Relaxed structures: CdSn4Te5

Films of CdSn4Te5 were cut with (100) or (110) faces. Each has the bulk's composition, and bare surfaces. Indices refer to the conventional cell of the ordered crystal (I4). On the cubic axes of the simpler crystal in which Cd and Sn aren't told apart, (100) is of the type {310} and (110) is of the type {210}. The in-plane lattice was held at the bulk's, and all atoms relaxed.

The (100) surface of CdSn4Te5 (I4), 9.8 Å film, relaxed in PBEsol:
20
Lattice="6.2378 0 0 0 9.837 0 0 0 21.9904" pbc="T T F"
Te 6.023 8.952 6.56
Sn 3.021 9.089 6.77
Sn 6.092 1.895 7.609
Te 2.892 2.109 7.596
Te 6.154 4.952 8.467
Cd 3.273 4.825 8.793
Sn 6.073 7.828 9.302
Te 2.903 7.711 9.385
Te 5.996 1.025 10.465
Sn 2.945 0.958 10.609
Sn 6.064 3.96 11.381
Te 2.877 3.893 11.525
Te 6.022 7.045 12.606
Sn 2.954 6.927 12.688
Cd 0.155 0.093 13.198
Te 3.035 9.803 13.523
Te 6.011 2.809 14.395
Sn 2.974 3.024 14.381
Sn 6.14 5.666 15.22
Te 2.905 5.804 15.431

The (110) surface of CdSn4Te5 (I4), 13.9 Å film, relaxed in PBEsol:
20
Lattice="6.2378 0 0 -3.1189 6.9558 0 0 0 25.4898" pbc="T T F"
Sn 3.029 5.579 6.747
Te -0.177 5.787 6.704
Te 2.94 2.85 7.826
Sn -0.144 3.093 7.879
Cd 3.065 0.088 9.283
Te 6.103 0.07 9.29
Te -0.174 4.234 10.635
Sn 2.965 4.202 10.576
Te 2.953 1.37 11.977
Sn -0.138 1.368 12.073
Sn -0.138 5.588 13.417
Te 2.953 5.586 13.513
Te -0.174 2.722 14.854
Sn 2.965 2.754 14.914
Te -0.135 6.886 16.2
Cd 3.065 6.868 16.207
Sn -0.144 3.863 17.61
Te 2.94 4.106 17.664
Sn 3.029 1.377 18.743
Te -0.177 1.169 18.786
